Tetragonal Fe2Rh8Zn2SnPb3 from first principles

Fe2Rh8Zn2SnPb3 was modelled from FeRh4ZnIn2 (P4/mmm) by replacing In by Pb, then replacing 25% of the Pb by Sn in an ordered pattern.

The DFT code relaxed the cell in PBEsol, with the DFT code's soft PAW datasets, plane waves to 420 eV, Gaussian smearing of 0.1 eV. That geometry also served for the hybrid HSE06. A copy was also relaxed with the machine-learned potential MACE-MPA-0.

Computing times, on virtual CPUs of a shared AMD EPYC server
Method | k-points | One run
PBEsol | 6×6×6 | 2.2 min on 1 CPU
r2SCAN | 6×6×6 | 1.7 min on 2 CPUs
HSE06 | 6×6×6 | 3.4 min on 16 CPUs
MACE-MPA-0 | n/a | under 1 s on 1 CPU
PBEsol+DMFT (w2dynamics) | 6×6×6 | not given
One run is the wall time to compute the 16-atom cell from scratch, at fixed geometry with those k-points, plus any analysis of its bands, orbitals and charges, which differs between methods. DMFT's k-points and times are for primitive cells, which can have fewer atoms, and one run covers its bands and all the iterations of its loop.

HSE06 tends to make a metal's bands too wide and its moments too large, so a GGA is often nearer to measurement. The density of states is a broadened average over interpolated bands, and can be 20% or more from the value at the Fermi level itself. Bulk Fe2Rh8Zn2SnPb3 was computed with parallel spins. At its relaxed geometry under PBEsol, one antiparallel start ends about 25 meV per magnetic atom higher, and no other order was tried.

Formation energy (eV/atom): PBEsol gives −0.116, MACE-MPA-0 gives −0.151
Spin moment per atom (μB): PBEsol gives 0.49, HSE06 gives 0.54
Volume per atom (Å³): PBEsol gives 15.26, MACE-MPA-0 gives 15.95
Bulk modulus (GPa): MACE-MPA-0 gives 156
Density of states within 0.4 eV of E_F (states/eV per atom): PBEsol gives 0.70, HSE06 gives 0.31

It has no band gap in PBEsol, and the states at the Fermi level are mainly Rh d and Fe d. It has none in HSE06 either. Dynamical mean-field theory (PBEsol+DMFT in w2dynamics; U = 6.6 eV and J = 0.82 eV on Fe d; U = 4.5 eV and J = 0.67 eV on Rh d) describes the paramagnet at 600 K. Such results depend on U and J. The paramagnet is a bad metal, in which d electrons of Fe scatter too strongly to form quasiparticles, so it has no mass enhancement. It has unscreened d moments of up to 2.9 μB.

At 0 K, PBEsol finds no imaginary vibration at the zone centre.

{"space_group": "I4/mmm (No. 139)", "abc_angstrom": [5.942, 5.942, 13.828], "angles": [90, 90, 90], "sites": [["Fe", "4e", 0, 0, 0.249], ["Zn", "4c", 0, 0.5, 0], ["Rh", "16m", 0.247, 0.247, 0.1241], ["Sn", "2a", 0, 0, 0], ["Pb", "2b", 0, 0, 0.5], ["Pb", "4d", 0, 0.5, 0.25]]}